Relaxed structures: Pt2PdNiSi4

Hydrostatic pressure was applied to Pt2PdNiSi4. The atoms and the lattice relaxed at each pressure.

Pt2PdNiSi4 (Pm), at 4 GPa, relaxed in PBE (VASP):
{"group": "Pm", "cell": {"a": 5.491, "b": 3.494, "c": 5.924, "beta": 90.29}, "sites": [["Ni", "1a", 0.0044, 0, 0.8061], ["Pd", "1b", 0.4991, 0.5, 0.3079], ["Pt", "1a", 0.5048, 0, 0.6945], ["Pt", "1b", 0.9969, 0.5, 0.1833], ["Si", "1a", 0.1645, 0, 0.4331], ["Si", "1a", 0.6878, 0, 0.0727], ["Si", "1b", 0.3098, 0.5, 0.9101], ["Si", "1b", 0.8328, 0.5, 0.5923]]}

Pt2PdNiSi4 (Pm), at 8 GPa, relaxed in PBE (VASP):
{"group": "Pm", "cell": {"a": 5.455, "b": 3.468, "c": 5.886, "beta": 90.3}, "sites": [["Ni", "1a", 0.0056, 0, 0.8075], ["Pd", "1b", 0.4977, 0.5, 0.3082], ["Pt", "1a", 0.5064, 0, 0.6932], ["Pt", "1b", 0.9956, 0.5, 0.1826], ["Si", "1a", 0.1636, 0, 0.4336], ["Si", "1a", 0.6861, 0, 0.0725], ["Si", "1b", 0.3104, 0.5, 0.91], ["Si", "1b", 0.8345, 0.5, 0.5924]]}

Pt2PdNiSi4 (Pm), at 12 GPa, relaxed in PBE (VASP):
{"group": "Pm", "cell": {"a": 5.424, "b": 3.444, "c": 5.852, "beta": 90.31}, "sites": [["Ni", "1a", 0.0067, 0, 0.8086], ["Pd", "1b", 0.4965, 0.5, 0.3085], ["Pt", "1a", 0.5078, 0, 0.692], ["Pt", "1b", 0.9945, 0.5, 0.182], ["Si", "1a", 0.1629, 0, 0.434], ["Si", "1a", 0.6845, 0, 0.0724], ["Si", "1b", 0.3111, 0.5, 0.91], ["Si", "1b", 0.836, 0.5, 0.5925]]}

Pt2PdNiSi4 (Pm), at 16 GPa, relaxed in PBE (VASP):
{"group": "Pm", "cell": {"a": 5.393, "b": 3.423, "c": 5.821, "beta": 90.32}, "sites": [["Ni", "1a", 0.0077, 0, 0.8096], ["Pd", "1b", 0.4954, 0.5, 0.3087], ["Pt", "1a", 0.5091, 0, 0.691], ["Pt", "1b", 0.9935, 0.5, 0.1815], ["Si", "1a", 0.1622, 0, 0.4343], ["Si", "1a", 0.6831, 0, 0.0723], ["Si", "1b", 0.3116, 0.5, 0.9099], ["Si", "1b", 0.8374, 0.5, 0.5927]]}
